ZnCd2HgSe4 (Pmm2)

ZnCd2HgSe4 was modelled from MgCd2HgSe4 (Pmm2; itself made from CdSe by substitution) by replacing Mg by Zn.

Structure relaxed by r2SCAN in our DFT code. Also run on that structure: the hybrid HSE06 (VASP).

Computing times, on virtual CPUs of a shared AMD EPYC server
Method | k-points | One run
r2SCAN (our DFT code) | 6×3×4 | 76 s on 1 CPU
rMS-RPBEl (VASP) | 6×3×4 | not given
GLLB-SC (GPAW) | 6×3×4 | not given
HSE06 (VASP) | 3×2×2 | not given
HSE12s (our DFT code) | 3×2×2 | 1.7 min on 1 CPU
One run is the wall time to compute the 8-atom cell from scratch, at fixed geometry with those k-points, plus any analysis of its bands, orbitals and charges, which differs between methods.

Spin-orbit coupling is left out of the properties listed below, though the crystal holds Hg. For the thermal conductivity, force constants were fitted to randomly displaced supercells, with k-meshes of their own, for the phonons' Boltzmann equation with three-phonon, four-phonon and isotope scattering. The crystal is perfect, ordered and at its 0 K volume, and conduction and scattering by electrons are left out. With r2SCAN or PBEsol, half of about 90 measured crystals came within a fifth and nine in ten within a factor of 2, not counting the softest and most anharmonic, for which no value is given. Heat that tunnels between modes is added, by Wigner's formula. A random alloy can conduct several times less than an ordered one, and tens of times less if its masses differ widely. A learned potential lacks long-range dipole forces, and is typically 10 to 25% from DFT.

The crystal is orthorhombic (Pmm2). Its primitive cell in JSON:
{"lattice_angstrom": [[4.2454, 0.0, 0.0], [0.0, 8.5286, 0.0], [0.0, 0.0, 6.0402]], "species": ["Zn", "Se", "Se", "Se", "Se", "Cd", "Cd", "Hg"], "fractional": [[0.5, 0.5, 0.4994], [0.0, 0.0, 0.7647], [0.0, 0.5, 0.7176], [0.5, 0.7342, 0.2613], [0.5, 0.2658, 0.2613], [0.0, 0.7387, 0.9993], [0.0, 0.2613, 0.9993], [0.5, 0.0, 0.4971]]}

Method | Band gap (eV) | Formation energy (eV/atom) | Volume per atom (Å³) | Mean lattice thermal conductivity at 300 K (W/(m K))
r2SCAN | 0.63 | −0.644 | 27.34 | 1.65
HSE06 | 1.16 | n/a | n/a | n/a

In r2SCAN the gap is direct; the valence edge is mainly Se p. All-electron LDA in the program FLEUR disagrees on the band gap, giving 0.00 eV. Local-orbital LDA in the program GPAW disagrees on the band gap, giving 0.00 eV.

At 0 K, r2SCAN finds no imaginary vibration at the zone centre.